Relaxed structures from a DFT study of interstitial P in Ga2O3 (R-3c)

They can include metastable forms and reference structures, such as a clean host or a free molecule. Learned potentials proposed many of the starting structures, and made any amorphous part.

A periodic cell (Ga76O114P, charge -1), relaxed in r2SCAN:
191
Lattice="7.4783 10.0743 4.4812 12.4638 -1.4392 -4.4812 -4.9855 11.5135 -4.4812" pbc="T T T"
O 8.41 11.637 -8.164
O 8.142 8.47 -8.009
O 5.669 10.21 -7.898
Ga 7.429 10.184 -7.407
Ga 10.191 11.822 -6.457
Ga 7.48 7.21 -6.415
Ga 4.96 11.529 -6.403
O 9.693 9.003 -6.217
P 8.857 10.271 -5.804
O 9.218 4.337 -5.576
O 6.485 5.729 -5.607
O 11.508 5.748 -5.602
O 4.202 7.04 -5.6
O 1.732 8.77 -5.607
O 3.991 10.065 -5.61
O 1.727 11.393 -5.604
O 11.847 11.425 -5.623
O 4.199 13.106 -5.602
O 9.194 13.26 -5.612
O 6.484 14.415 -5.593
O 11.502 14.415 -5.6
O 9.21 15.775 -5.624
O 9.167 6.817 -5.491
O 6.652 8.649 -5.54
O 11.959 8.694 -5.483
O 6.584 11.507 -5.51
Ga 7.465 4.295 -4.783
Ga 12.504 4.351 -4.788
Ga 4.96 8.602 -4.782
Ga -0.008 8.654 -4.781
Ga 2.481 12.957 -4.768
Ga 7.454 12.973 -4.755
Ga 12.515 12.997 -4.754
Ga 9.97 17.291 -4.767
Ga 10.195 8.329 -4.628
Ga 12.408 1.54 -4.278
Ga 9.933 5.616 -4.156
Ga 5.001 5.749 -4.199
Ga 2.504 10.084 -4.2
Ga 12.512 10.077 -4.18
Ga 4.979 14.405 -4.18
Ga 9.967 14.409 -4.188
Ga 12.449 18.671 -4.217
Ga 7.434 10.002 -4.118
Ga -2.479 10.116 -4.06
O -1.618 11.743 -3.517
O 8.449 0.002 -3.352
O 10.705 1.319 -3.402
O 13.214 3.061 -3.396
O 5.959 4.302 -3.372
O 3.26 5.632 -3.38
O 13.24 5.646 -3.372
O 0.779 7.333 -3.367
O 3.484 8.638 -3.38
O 0.777 9.947 -3.369
O 10.747 9.895 -3.385
O 13.235 11.645 -3.351
O 3.263 11.65 -3.375
O 10.95 12.935 -3.389
O 0.996 12.971 -3.372
O 3.249 14.276 -3.354
O 8.233 14.29 -3.359
O 13.233 14.258 -3.361
O -1.725 14.39 -3.39
O 10.724 15.962 -3.37
O 13.421 17.249 -3.382
O 8.458 17.28 -3.35
O 10.724 18.579 -3.364
O 8.223 2.985 -3.349
O 10.962 4.275 -3.345
O 8.212 5.564 -3.316
O 10.761 7.175 -3.272
O 5.73 7.292 -3.319
O 8.513 8.546 -3.309
O -1.497 8.632 -3.341
O 13.486 8.642 -3.316
O 5.73 9.934 -3.325
O 8.198 11.684 -3.303
O 5.945 13.006 -3.308
O 5.741 15.973 -3.349
O 15.721 15.959 -3.344
Ga 4.979 2.879 -2.559
Ga 2.524 7.201 -2.551
Ga 9.957 11.49 -2.571
Ga 9.959 2.852 -2.518
Ga 14.928 3.005 -2.547
Ga -2.496 7.182 -2.495
Ga 7.473 7.158 -2.523
Ga 12.514 7.187 -2.495
Ga 0.027 11.508 -2.536
Ga 4.994 11.533 -2.537
Ga 14.964 11.516 -2.53
Ga 2.499 15.841 -2.529
Ga 7.478 15.838 -2.53
Ga 12.462 15.829 -2.536
Ga 9.966 20.15 -2.536
Ga 2.523 4.35 -1.992
Ga 0.057 8.607 -1.959
Ga 17.461 12.919 -1.97
Ga 0.015 17.282 -1.953
Ga 4.974 0.008 -1.938
Ga 7.48 4.303 -1.937
Ga 12.446 4.325 -1.942
Ga 5.004 8.64 -1.94
Ga 9.952 8.621 -1.891
Ga 14.96 8.648 -1.948
Ga 12.453 12.937 -1.947
Ga 2.511 12.976 -1.948
Ga 7.483 12.963 -1.938
Ga 4.994 17.277 -1.939
Ga 9.961 17.273 -1.948
O 4.227 1.617 -1.163
O 1.539 2.93 -1.241
O -0.737 4.223 -1.154
O 6.496 2.881 -1.121
O 4.246 4.215 -1.14
O 9.215 4.19 -1.107
O 1.764 5.906 -1.141
O 6.734 5.878 -1.108
O 11.723 5.881 -1.092
O 16.685 5.89 -1.133
O 4.027 7.204 -1.126
O 8.996 7.175 -1.084
O 13.98 7.214 -1.103
O 1.796 8.502 -1.133
O 6.736 8.501 -1.119
O 11.704 8.501 -1.118
O 16.678 8.501 -1.132
O 4.24 10.211 -1.126
O 9.214 10.205 -1.133
O 14.199 10.205 -1.109
O 1.578 11.538 -1.121
O 6.495 11.522 -1.112
O 11.476 11.49 -1.147
O 16.455 11.504 -1.135
O 4.237 12.833 -1.117
O 9.226 12.827 -1.127
O 14.187 12.809 -1.12
O 1.769 14.548 -1.116
O 6.729 14.536 -1.117
O 11.702 14.509 -1.147
O 4.018 15.841 -1.114
O 8.992 15.84 -1.13
O 1.745 17.145 -1.123
O 6.732 17.149 -1.114
O 4.251 18.829 -1.132
O 6.501 20.154 -1.122
Ga 2.466 1.466 -0.384
Ga 4.999 5.769 -0.303
Ga 9.98 5.751 -0.275
Ga 2.512 10.085 -0.3
Ga 7.477 10.076 -0.303
Ga 12.462 10.07 -0.288
Ga 17.427 10.076 -0.323
Ga 4.993 14.402 -0.304
Ga 9.97 14.395 -0.324
Ga 2.507 18.711 -0.34
Ga 5.004 2.9 0.266
Ga 2.512 7.229 0.272
Ga 7.492 7.197 0.303
Ga 12.459 7.199 0.316
Ga 4.991 11.523 0.285
Ga 9.98 11.517 0.273
Ga 14.948 11.505 0.299
Ga 2.52 15.844 0.307
Ga 7.475 15.85 0.289
O 5.75 4.459 1.117
O 3.491 5.803 1.107
O 8.461 5.756 1.13
O 5.752 7.071 1.119
O 10.731 7.075 1.127
O 3.266 8.778 1.111
O 8.24 8.769 1.112
O 13.218 8.768 1.122
O 5.966 10.074 1.091
O 10.949 10.074 1.114
O 3.265 11.396 1.122
O 8.241 11.384 1.084
O 13.213 11.379 1.112
O 5.756 13.101 1.1
O 10.744 13.093 1.073
O 3.478 14.387 1.113
O 8.464 14.417 1.077
O 5.743 15.713 1.123
Ga 4.994 8.646 1.931
Ga 7.511 12.962 1.894
Ga 9.966 8.635 1.99
Ga 7.472 10.086 2.506
O 6.475 8.641 3.32
O 9.208 9.942 3.323
O 6.664 11.659 3.264

A periodic cell (Ga76O114P, charge +1), relaxed in r2SCAN:
191
Lattice="7.4783 10.0743 4.4812 12.4638 -1.4392 -4.4812 -4.9855 11.5135 -4.4812" pbc="T T T"
O 8.232 8.509 -7.838
O 5.749 10.215 -7.836
O 8.467 11.488 -7.847
Ga 7.485 10.069 -7.006
Ga 7.469 7.208 -6.429
Ga 4.997 11.5 -6.426
Ga 9.967 11.505 -6.424
O 9.191 4.457 -5.651
O 11.424 5.843 -5.738
O 6.504 5.757 -5.606
O 4.243 7.073 -5.592
O 9.202 7.09 -5.609
O 1.732 8.758 -5.602
O 6.722 8.765 -5.595
O 11.706 8.781 -5.605
O 4.005 10.072 -5.603
O 8.991 10.073 -5.591
O 1.734 11.38 -5.604
O 6.724 11.366 -5.593
O 11.708 11.387 -5.599
O 4.218 13.055 -5.59
O 9.238 13.067 -5.552
O 11.51 14.393 -5.589
O 6.44 14.305 -5.463
O 9.319 15.694 -5.462
Ga 7.476 4.307 -4.779
Ga 4.988 8.636 -4.773
Ga 9.979 8.643 -4.769
Ga -0.014 8.651 -4.794
Ga 2.481 12.943 -4.777
Ga 12.478 12.946 -4.775
Ga 7.503 12.882 -4.73
Ga 10.02 17.328 -4.73
Ga 12.465 1.361 -4.253
Ga 9.904 5.792 -4.252
Ga 5.009 5.757 -4.196
Ga 7.479 10.048 -4.177
Ga -2.506 10.095 -4.197
Ga 2.494 10.081 -4.195
Ga 12.462 10.081 -4.194
Ga 12.484 18.723 -4.182
Ga 4.968 14.358 -4.115
Ga 10.008 14.394 -4.112
O 8.466 0.004 -3.361
O 10.743 1.334 -3.359
O 13.334 2.801 -3.357
O 8.21 2.996 -3.355
O 5.97 4.313 -3.364
O 10.716 4.313 -3.363
P 12.463 4.317 -3.353
O 3.275 5.614 -3.412
O 8.21 5.629 -3.367
O 13.338 5.834 -3.36
O 0.754 7.312 -3.366
O 5.745 7.326 -3.356
O 10.741 7.296 -3.358
O 3.483 8.643 -3.377
O 8.466 8.621 -3.353
O -1.515 8.665 -3.411
O 13.447 8.661 -3.354
O 5.744 9.936 -3.356
O 10.729 9.935 -3.36
O 0.753 9.961 -3.376
O -1.736 11.647 -3.363
O 3.244 11.639 -3.366
O 13.217 11.644 -3.365
O 0.983 12.954 -3.366
O -1.717 14.245 -3.353
O 8.234 14.273 -3.356
O 13.226 14.261 -3.365
O 5.752 15.954 -3.357
O 15.7 15.967 -3.377
O 8.448 17.264 -3.356
O 13.45 17.278 -3.357
O 8.237 11.624 -3.345
O 5.965 12.922 -3.312
O 10.964 12.942 -3.345
O 3.234 14.257 -3.346
O 10.753 15.975 -3.311
O 10.742 18.59 -3.345
Ga -2.51 7.23 -2.606
Ga 2.528 7.193 -2.607
Ga 9.904 2.838 -2.468
Ga 15.02 2.838 -2.466
Ga 5.009 2.871 -2.539
Ga 7.47 7.189 -2.526
Ga 12.462 7.273 -2.467
Ga -0.005 11.536 -2.54
Ga 4.973 11.495 -2.527
Ga 9.979 11.501 -2.528
Ga 14.94 11.497 -2.538
Ga 2.478 15.83 -2.527
Ga 7.477 15.83 -2.493
Ga 12.486 15.83 -2.527
Ga 9.978 20.159 -2.527
Ga 2.542 4.262 -1.991
Ga 0.022 8.706 -1.992
Ga 17.376 12.936 -1.992
Ga 4.982 0.005 -1.943
Ga 7.475 4.32 -1.945
Ga 5 8.638 -1.946
Ga 9.956 8.634 -1.942
Ga 14.959 8.636 -1.945
Ga 2.488 12.945 -1.949
Ga 7.469 12.934 -1.926
Ga 12.471 12.951 -1.948
Ga 0.003 17.282 -1.944
Ga 4.976 17.289 -1.927
Ga 9.99 17.268 -1.926
O -0.801 4.094 -1.258
O 1.841 5.893 -1.258
O 1.514 2.853 -1.168
Ga 12.464 4.318 -1.185
O 1.757 8.52 -1.17
O 4.232 1.572 -1.125
O 6.501 2.874 -1.118
O 4.244 4.18 -1.124
O 9.192 4.174 -1.072
Ga 0.001 5.757 -1.055
O 6.723 5.883 -1.111
O 16.707 5.896 -1.114
O 4.032 7.194 -1.129
O 8.975 7.202 -1.112
O 13.976 7.223 -1.07
O 6.723 8.503 -1.115
O 11.692 8.529 -1.108
O 16.69 8.505 -1.112
O 4.226 10.199 -1.125
O 9.214 10.205 -1.121
O 14.197 10.202 -1.116
O 1.507 11.513 -1.127
O 6.497 11.497 -1.112
O 11.482 11.517 -1.123
O 16.455 11.502 -1.124
O 4.216 12.814 -1.131
O 9.213 12.829 -1.12
O 14.203 12.817 -1.126
O 1.741 14.52 -1.124
O 6.72 14.518 -1.122
O 11.723 14.514 -1.131
O 4.011 15.832 -1.121
O 8.993 15.831 -1.121
O 1.737 17.142 -1.122
O 6.72 17.143 -1.122
O 4.214 18.849 -1.112
O 6.495 20.164 -1.13
O 11.663 5.981 -0.981
Ga 2.501 1.442 -0.296
Ga 4.99 5.744 -0.29
Ga 9.9 5.77 -0.25
Ga 2.485 10.08 -0.296
Ga 7.478 10.069 -0.295
Ga 12.464 10.09 -0.291
Ga 17.437 10.073 -0.291
Ga 4.976 14.374 -0.314
Ga 9.992 14.395 -0.314
Ga 2.487 18.715 -0.293
Ga 2.558 7.235 0.23
Ga 7.477 15.832 0.248
Ga 4.989 2.876 0.289
Ga 7.457 7.205 0.303
Ga 4.973 11.496 0.284
Ga 9.976 11.509 0.287
Ga 14.953 11.506 0.29
Ga 2.486 15.833 0.287
Ga 12.444 7.229 0.369
O 5.732 4.449 1.12
O 3.44 5.756 1.122
O 8.443 5.762 1.136
O 5.727 7.066 1.127
O 3.265 8.785 1.114
O 8.224 8.766 1.123
O 13.223 8.78 1.138
O 5.966 10.073 1.123
O 10.95 10.08 1.117
O 3.243 11.383 1.118
O 8.237 11.372 1.103
O 13.22 11.379 1.118
O 5.718 13.067 1.07
O 10.743 13.076 1.106
O 3.46 14.382 1.105
O 8.448 14.4 1.115
O 5.752 15.708 1.115
O 10.701 7.083 1.17
Ga 7.46 12.924 1.873
Ga 4.988 8.646 1.952
Ga 9.958 8.656 1.953
Ga 7.475 10.064 2.53
O 6.497 8.637 3.364
O 9.211 9.951 3.355
O 6.707 11.621 3.352

A periodic cell (Ga76O114P, charge +3), relaxed in r2SCAN:
191
Lattice="7.4783 10.0743 4.4812 12.4638 -1.4392 -4.4812 -4.9855 11.5135 -4.4812" pbc="T T T"
O 8.23 8.523 -7.843
O 5.738 10.218 -7.845
O 8.447 11.538 -7.839
Ga 7.481 10.086 -7.014
Ga 7.465 7.22 -6.428
Ga 4.974 11.497 -6.435
Ga 9.977 11.537 -6.43
O 11.421 5.891 -5.725
O 9.247 4.456 -5.587
O 6.522 5.755 -5.61
O 4.259 7.071 -5.603
O 9.198 7.108 -5.615
O 1.706 8.726 -5.613
O 6.723 8.777 -5.6
O 11.692 8.809 -5.614
O 3.987 10.06 -5.612
O 8.984 10.108 -5.597
O 1.727 11.372 -5.605
O 6.704 11.366 -5.603
O 11.711 11.406 -5.608
O 4.235 13.063 -5.584
O 9.226 13.103 -5.586
O 11.502 14.411 -5.585
O 6.494 14.337 -5.541
O 9.265 15.73 -5.542
Ga 7.479 15.828 -5.041
Ga 7.5 4.316 -4.776
Ga 4.994 8.638 -4.778
Ga -0.03 8.682 -4.798
Ga 9.964 8.672 -4.784
Ga 2.478 12.943 -4.783
Ga 7.494 12.871 -4.776
Ga 12.486 12.95 -4.782
Ga 10.036 17.327 -4.779
Ga 12.435 1.383 -4.257
Ga 9.938 5.816 -4.255
Ga 5.034 5.756 -4.206
Ga -2.511 10.118 -4.202
Ga 2.498 10.078 -4.201
Ga 7.475 10.058 -4.182
Ga 12.467 10.067 -4.191
Ga 12.483 18.719 -4.186
Ga 4.958 14.336 -4.142
Ga 10.038 14.401 -4.145
P 12.464 4.32 -3.779
O 8.215 14.383 -3.46
O 5.853 15.922 -3.457
O 8.373 17.199 -3.452
O 8.463 0.006 -3.359
O 10.74 1.349 -3.367
O 8.28 3.011 -3.359
O 6 4.313 -3.37
O 3.29 5.601 -3.428
O 8.261 5.629 -3.36
O 5.758 7.327 -3.363
O 10.756 7.3 -3.366
O 3.476 8.639 -3.378
O 8.473 8.637 -3.363
O 13.424 8.602 -3.359
O -1.506 8.683 -3.428
O 0.758 9.947 -3.374
O 5.741 9.941 -3.362
O 10.73 9.945 -3.36
O 3.24 11.642 -3.374
O 13.219 11.639 -3.369
O -1.744 11.677 -3.369
O 8.239 11.665 -3.358
O 0.977 12.963 -3.371
O 10.962 12.953 -3.352
O -1.757 14.303 -3.359
O 3.244 14.259 -3.351
O 13.231 14.259 -3.373
O 15.713 15.966 -3.375
O 13.453 17.277 -3.361
O 10.711 18.577 -3.361
O 0.745 7.251 -3.285
O 5.982 12.933 -3.327
O 10.741 15.988 -3.33
O 13.141 3.003 -3.228
O 10.986 4.394 -3.227
O 13.268 5.565 -3.23
Ga 2.566 7.177 -2.601
Ga -2.51 7.27 -2.595
Ga 5.025 2.879 -2.541
Ga 9.976 2.855 -2.457
Ga 14.979 2.897 -2.459
Ga 7.487 7.192 -2.536
Ga 12.443 7.209 -2.456
Ga 4.965 11.497 -2.536
Ga 9.985 11.52 -2.535
Ga 14.937 11.49 -2.54
Ga -0.013 11.551 -2.546
Ga 2.493 15.822 -2.534
Ga 12.491 15.828 -2.538
Ga 9.963 20.161 -2.538
Ga 7.479 15.833 -2.387
Ga 4.978 0.027 -1.95
Ga 2.573 4.254 -1.972
Ga 7.497 4.309 -1.952
Ga 5.012 8.642 -1.95
Ga 14.94 8.634 -1.95
Ga 0.021 8.74 -1.974
Ga 9.963 8.659 -1.954
Ga 2.478 12.938 -1.954
Ga 17.353 12.923 -1.975
Ga 12.488 12.951 -1.951
Ga 0.028 17.271 -1.954
Ga 7.453 12.908 -1.932
Ga 4.96 17.319 -1.937
Ga 10.024 17.275 -1.937
Ga -0.004 5.755 -1.517
O -0.838 4.064 -1.243
O 1.88 5.881 -1.248
O 4.223 1.594 -1.126
O 1.494 2.903 -1.106
O 6.515 2.874 -1.126
O 4.275 4.186 -1.13
O 9.228 4.173 -1.106
O 6.754 5.881 -1.117
O 11.668 5.917 -1.058
O 16.722 5.882 -1.124
O 4.049 7.194 -1.138
O 8.986 7.224 -1.124
O 13.958 7.2 -1.105
O 1.729 8.48 -1.109
O 6.733 8.503 -1.121
O 11.688 8.515 -1.102
O 16.673 8.488 -1.118
O 4.214 10.19 -1.127
O 9.21 10.232 -1.131
O 14.187 10.2 -1.125
O 1.5 11.501 -1.129
O 6.485 11.489 -1.12
O 11.476 11.533 -1.123
O 16.444 11.483 -1.131
O 4.208 12.8 -1.143
O 14.223 12.823 -1.127
O 9.195 12.875 -1.129
O 1.757 14.524 -1.123
O 6.724 14.508 -1.113
O 11.741 14.518 -1.143
O 4.062 15.829 -1.128
O 9.007 15.84 -1.113
O 1.765 17.137 -1.129
O 6.71 17.151 -1.114
O 4.213 18.866 -1.121
O 6.488 20.182 -1.142
Ga 2.487 1.461 -0.292
Ga 5.022 5.752 -0.303
Ga 9.899 5.788 -0.298
Ga 2.479 10.063 -0.294
Ga 7.475 10.069 -0.297
Ga 12.463 10.098 -0.299
Ga 17.428 10.054 -0.304
Ga 4.964 14.341 -0.318
Ga 10.029 14.397 -0.313
Ga 2.49 18.723 -0.293
Ga 2.559 7.2 0.222
Ga 7.483 15.835 0.215
Ga 4.976 2.888 0.293
Ga 7.469 7.209 0.297
Ga 12.432 7.251 0.34
Ga 4.958 11.475 0.278
Ga 9.971 11.512 0.283
Ga 14.969 11.523 0.294
Ga 2.493 15.841 0.283
O 5.741 4.452 1.123
O 8.476 5.746 1.121
O 3.437 5.751 1.112
O 5.738 7.059 1.118
O 3.236 8.746 1.121
O 8.231 8.771 1.118
O 13.219 8.778 1.129
O 5.959 10.064 1.117
O 10.953 10.088 1.109
O 3.226 11.365 1.112
O 8.236 11.384 1.104
O 13.229 11.389 1.113
O 5.7 13.065 1.052
O 10.728 13.085 1.11
O 3.478 14.397 1.108
O 10.703 7.067 1.153
O 8.395 14.448 1.205
O 5.827 15.734 1.208
Ga 4.978 8.635 1.945
Ga 9.963 8.663 1.945
Ga 7.426 12.901 1.884
Ga 7.472 10.053 2.53
O 6.7 11.609 3.345
O 6.491 8.633 3.36
O 9.209 9.969 3.355

A periodic cell (Ga76O114P, charge +5), relaxed in r2SCAN:
191
Lattice="7.4783 10.0743 4.4812 12.4638 -1.4392 -4.4812 -4.9855 11.5135 -4.4812" pbc="T T T"
O 8.243 8.494 -7.833
O 5.75 10.275 -7.834
O 8.455 11.506 -7.838
Ga 7.491 10.068 -7
Ga 7.463 7.206 -6.44
Ga 9.971 11.519 -6.426
Ga 4.936 11.406 -6.329
O 11.414 5.739 -5.591
O 6.5 5.765 -5.605
O 4.236 7.045 -5.59
O 9.205 6.997 -5.609
O 1.735 8.758 -5.603
O 6.711 8.778 -5.609
O 11.686 8.755 -5.61
O 3.976 10.012 -5.583
O 8.97 10.08 -5.606
O 1.752 11.379 -5.625
O 6.701 11.442 -5.649
O 11.7 11.379 -5.62
O 9.21 13.098 -5.626
O 11.488 14.395 -5.603
O 9.28 15.709 -5.584
O 11.37 2.927 -5.469
O 9.23 4.067 -5.47
O 4.254 12.996 -5.501
O 6.557 14.454 -5.5
Ga 7.37 4.334 -4.791
Ga 12.531 4.405 -4.791
Ga 0.006 8.653 -4.794
Ga 9.957 8.651 -4.789
Ga 12.443 12.951 -4.794
Ga 10.001 17.292 -4.75
Ga 4.986 8.597 -4.75
Ga 2.466 12.928 -4.743
Ga 7.51 12.938 -4.743
P 9.971 2.88 -4.482
Ga 12.57 1.422 -4.171
Ga 4.966 5.753 -4.173
Ga 9.932 5.861 -4.17
Ga -2.495 10.111 -4.212
Ga 2.485 10.055 -4.169
Ga 7.475 10.054 -4.179
Ga 12.431 10.055 -4.213
Ga 9.987 14.397 -4.169
Ga 12.478 18.694 -4.175
Ga 4.986 14.389 -3.899
O 10.711 1.693 -3.494
O 8.572 2.832 -3.494
O 10.629 4.116 -3.494
O 8.528 0.021 -3.371
O 13.167 3.059 -3.372
O 6.023 4.275 -3.352
O 3.236 5.615 -3.355
O 8.217 5.558 -3.371
O 13.155 5.601 -3.353
O 5.74 7.302 -3.353
O 10.736 7.328 -3.356
O 8.461 8.604 -3.389
O -1.485 8.695 -3.38
O 13.451 8.652 -3.352
O 5.739 9.93 -3.374
O 10.712 9.928 -3.372
O 0.756 9.953 -3.361
O 3.232 11.63 -3.353
O 8.231 11.629 -3.374
O 13.154 11.637 -3.38
O -1.746 11.664 -3.371
O 0.97 12.96 -3.375
O 10.944 12.951 -3.361
O -1.765 14.277 -3.389
O 8.251 14.252 -3.353
O 8.47 17.275 -3.375
O 13.462 17.267 -3.356
O 10.749 18.59 -3.354
O 0.742 7.331 -3.338
O 3.474 8.627 -3.343
O 5.98 12.926 -3.322
O 13.222 14.249 -3.338
O 3.222 14.259 -3.322
O 15.731 15.902 -3.312
O 5.754 15.984 -3.322
O 10.732 15.967 -3.343
Ga -2.446 7.302 -2.633
Ga -0.015 11.516 -2.552
Ga 9.975 11.5 -2.554
Ga 14.841 11.502 -2.633
Ga 4.971 2.872 -2.52
Ga 14.973 2.882 -2.529
Ga 2.488 7.202 -2.535
Ga 7.469 7.21 -2.528
Ga 12.465 7.214 -2.519
Ga 4.972 11.469 -2.543
Ga 7.52 15.838 -2.543
Ga 12.46 15.827 -2.536
Ga 2.463 15.862 -2.545
Ga 9.964 20.132 -2.529
Ga 9.97 2.878 -2.024
Ga 2.507 4.328 -1.957
Ga 14.957 8.62 -1.959
Ga 0.007 8.652 -1.955
Ga 12.447 12.952 -1.955
Ga 4.991 -0.004 -1.944
Ga 4.977 8.621 -1.929
Ga 9.966 8.635 -1.944
Ga 2.45 12.942 -1.938
Ga 7.507 12.919 -1.937
Ga -0.007 17.283 -1.927
Ga 4.999 17.312 -1.937
Ga 9.984 17.268 -1.929
Ga 12.578 4.327 -1.85
Ga 7.411 4.412 -1.847
O 6.56 2.865 -1.168
O 11.665 5.84 -1.17
O 4.217 12.797 -1.159
O 6.75 14.522 -1.158
O 3.989 15.854 -1.16
O 4.244 1.584 -1.125
O 1.457 2.922 -1.127
O 4.246 4.191 -1.127
O 1.741 5.882 -1.124
O 6.684 5.94 -1.102
O 16.707 5.905 -1.11
O 3.983 7.199 -1.109
O 8.98 7.186 -1.143
O 13.969 7.183 -1.128
O 1.71 8.489 -1.092
O 6.717 8.51 -1.121
O 11.713 8.488 -1.125
O 16.686 8.506 -1.125
O 4.217 10.197 -1.107
O 9.224 10.202 -1.138
O 14.266 10.232 -1.128
O 1.499 11.508 -1.107
O 6.5 11.491 -1.128
O 11.502 11.502 -1.129
O 9.226 12.816 -1.107
O 14.252 12.774 -1.111
O 1.717 14.53 -1.129
O 11.736 14.508 -1.092
O 9 15.823 -1.106
O 1.738 17.154 -1.107
O 6.739 17.151 -1.128
O 4.231 18.853 -1.107
O 6.497 20.158 -1.138
O 9.129 4.208 -1.018
O 16.791 11.718 -0.987
Ga 4.985 14.392 -0.581
Ga 2.514 1.444 -0.308
Ga 4.955 5.775 -0.267
Ga 9.966 5.791 -0.262
Ga 17.488 9.975 -0.309
Ga 2.475 10.068 -0.301
Ga 7.493 10.059 -0.311
Ga 12.457 10.057 -0.308
Ga 9.987 14.382 -0.3
Ga 2.495 18.73 -0.301
Ga 4.971 2.89 0.302
Ga 2.498 7.216 0.308
Ga 7.468 7.21 0.313
Ga 12.48 7.204 0.302
Ga 14.889 11.43 0.31
Ga 4.994 11.476 0.261
Ga 10.006 11.498 0.268
Ga 2.458 15.844 0.261
Ga 7.505 15.854 0.263
O 5.829 13.061 1.019
O 3.412 14.328 1.018
O 5.716 15.787 1.019
O 5.731 4.456 1.107
O 3.454 5.771 1.128
O 8.458 5.776 1.128
O 5.735 7.07 1.139
O 10.739 7.071 1.107
O 3.244 8.784 1.126
O 8.242 8.761 1.122
O 13.246 8.783 1.092
O 5.979 10.085 1.143
O 10.975 10.073 1.11
O 8.274 11.331 1.102
O 13.215 11.392 1.125
O 10.711 13.082 1.13
O 3.293 11.431 1.17
O 8.398 14.407 1.17
Ga 7.547 12.86 1.848
Ga 4.993 8.637 1.945
Ga 9.982 8.648 1.929
Ga 4.985 14.392 2.022
Ga 7.489 10.063 2.527
O 6.497 8.668 3.39
O 9.217 9.969 3.353
O 6.739 11.715 3.371
